TiWAl6 (C2/m)

The starting structure is that of TaAl3 (I4/mmm), with Ta replaced by equal parts of Ti and W in one ordered arrangement.

Structure relaxed by PBE in the program VASP. Relaxed separately: the machine-learned potential MACE-MPA-0.

Computing times, on virtual CPUs of a shared server
Method | k-points | One run
PBE (VASP) | 11×11×6 | 5.2 min on 2 CPUs
MACE-MPA-0 | n/a | under 1 s on 1 CPU
One run is the wall time to compute the 8-atom cell from scratch, at fixed geometry with those k-points, plus any analysis of its bands, orbitals and charges, which differs between methods.

The density of states is a broadened average over interpolated bands, and can be 20% or more from the value at the Fermi level itself.

The crystal is monoclinic (C2/m). Its primitive cell in fractional coordinates:
a, b, c = 5.013, 5.013, 7.673 Å; α, β, γ = 112.36°, 112.36°, 44.56°
Al 0.4963 0.4963 0.7475
Al 0.7484 0.7484 0.6253
Al 0.2479 0.2479 0.874
Al 0.5037 0.5037 0.2525
Al 0.7521 0.7521 0.126
Al 0.2516 0.2516 0.3747
Ti 0 0 0.5
W 0 0 0

Property | PBE | MACE-MPA-0
Formation energy (eV/atom) | −0.293 | −0.298
Volume per atom (Å³) | 15.42 | 14.89
Bulk modulus (GPa) | n/a | 148
Density of states at E_F (states/eV per atom) | 0.25 | n/a

It has no band gap in PBE, and the states at the Fermi level are mainly Ti d and W d. The force field EAM disagrees on the bulk modulus, giving 81 GPa.

At 0 K, MACE-MPA-0 finds no imaginary vibration in a supercell of 64 atoms.